Relaxed structures: Mn3Ga

Biaxial strain was applied to Mn3Ga in the (111) plane. Positive strain is tensile. The atoms and the rest of the lattice relaxed, so that the only stress is the imposed one.

Mn3Ga (Fm-3m), spin-polarized, relaxed in PBEsol (VASP):
{"group": "Fm-3m", "cell": {"a": 5.707}, "sites": [["Ga", "4b", 0, 0, 0.5], ["Mn", "4a", 0, 0, 0], ["Mn", "8c", 0.25, 0.25, 0.25]]}

Mn3Ga (Fm-3m), spin-polarized, relaxed in LDA (GPAW):
{"group": "Fm-3m", "cell": {"a": 5.622}, "sites": [["Ga", "4b", 0, 0, 0.5], ["Mn", "4a", 0, 0, 0], ["Mn", "8c", 0.25, 0.25, 0.25]]}

Mn3Ga (Fm-3m), +1% biaxial strain in the (111) plane, spin-polarized, relaxed in PBEsol (VASP):
{"group": "R-3m", "cell": {"a": 4.076, "c": 9.836}, "sites": [["Ga", "3b", 0, 0, 0.5], ["Mn", "3a", 0, 0, 0], ["Mn", "6c", 0, 0, 0.2496]]}

Mn3Ga (Fm-3m), +1% biaxial strain in the (111) plane, spin-polarized, relaxed in LDA (GPAW):
{"group": "R-3m", "cell": {"a": 4.015, "c": 9.672}, "sites": [["Ga", "3b", 0, 0, 0.5], ["Mn", "3a", 0, 0, 0], ["Mn", "6c", 0, 0, 0.2494]]}

Mn3Ga (Fm-3m), +1% biaxial strain in the (111) plane, spin-polarized, relaxed in r2SCAN (GPAW) (doubtful):
{"group": "R-3m", "cell": {"a": 4.398, "c": 10.633}, "sites": [["Ga", "3b", 0, 0, 0.5], ["Mn", "3a", 0, 0, 0], ["Mn", "6c", 0, 0, 0.2499]]}

Mn3Ga (Fm-3m), +2% biaxial strain in the (111) plane, spin-polarized, relaxed in PBEsol (VASP):
{"group": "R-3m", "cell": {"a": 4.116, "c": 9.789}, "sites": [["Ga", "3b", 0, 0, 0.5], ["Mn", "3a", 0, 0, 0], ["Mn", "6c", 0, 0, 0.2493]]}

Mn3Ga (Fm-3m), +2% biaxial strain in the (111) plane, spin-polarized, relaxed in LDA (GPAW):
{"group": "R-3m", "cell": {"a": 4.055, "c": 9.609}, "sites": [["Ga", "3b", 0, 0, 0.5], ["Mn", "3a", 0, 0, 0], ["Mn", "6c", 0, 0, 0.2487]]}

Mn3Ga (Fm-3m), +2% biaxial strain in the (111) plane, spin-polarized, relaxed in r2SCAN (GPAW) (doubtful):
{"group": "R-3m", "cell": {"a": 4.441, "c": 10.604}, "sites": [["Ga", "3b", 0, 0, 0.5], ["Mn", "3a", 0, 0, 0], ["Mn", "6c", 0, 0, 0.2499]]}

Mn3Ga (Fm-3m), +3% biaxial strain in the (111) plane, spin-polarized, relaxed in PBEsol (VASP):
{"group": "R-3m", "cell": {"a": 4.157, "c": 9.745}, "sites": [["Ga", "3b", 0, 0, 0.5], ["Mn", "3a", 0, 0, 0], ["Mn", "6c", 0, 0, 0.2489]]}

Mn3Ga (Fm-3m), +3% biaxial strain in the (111) plane, spin-polarized, relaxed in LDA (GPAW):
{"group": "R-3m", "cell": {"a": 4.095, "c": 9.55}, "sites": [["Ga", "3b", 0, 0, 0.5], ["Mn", "3a", 0, 0, 0], ["Mn", "6c", 0, 0, 0.248]]}

Mn3Ga (Fm-3m), +3% biaxial strain in the (111) plane, spin-polarized, relaxed in r2SCAN (GPAW) (doubtful):
{"group": "R-3m", "cell": {"a": 4.485, "c": 10.579}, "sites": [["Ga", "3b", 0, 0, 0.5], ["Mn", "3a", 0, 0, 0], ["Mn", "6c", 0, 0, 0.2499]]}

Mn3Ga (Fm-3m), +3% biaxial strain in the (111) plane, other dimensions held, spin-polarized, relaxed in PBEsol (VASP):
{"group": "R-3m", "cell": {"a": 4.157, "c": 9.885}, "sites": [["Ga", "3b", 0, 0, 0.5], ["Mn", "3a", 0, 0, 0], ["Mn", "6c", 0, 0, 0.2493]]}

Mn3Ga (Fm-3m), +3% biaxial strain in the (111) plane, other dimensions held, spin-polarized, relaxed in LDA (GPAW):
{"group": "R-3m", "cell": {"a": 4.095, "c": 9.737}, "sites": [["Ga", "3b", 0, 0, 0.5], ["Mn", "3a", 0, 0, 0], ["Mn", "6c", 0, 0, 0.2489]]}

Mn3Ga (Fm-3m), +3% biaxial strain in the (111) plane, other dimensions held, spin-polarized, relaxed in r2SCAN (GPAW) (doubtful):
{"group": "R-3m", "cell": {"a": 4.485, "c": 10.665}, "sites": [["Ga", "3b", 0, 0, 0.5], ["Mn", "3a", 0, 0, 0], ["Mn", "6c", 0, 0, 0.2501]]}
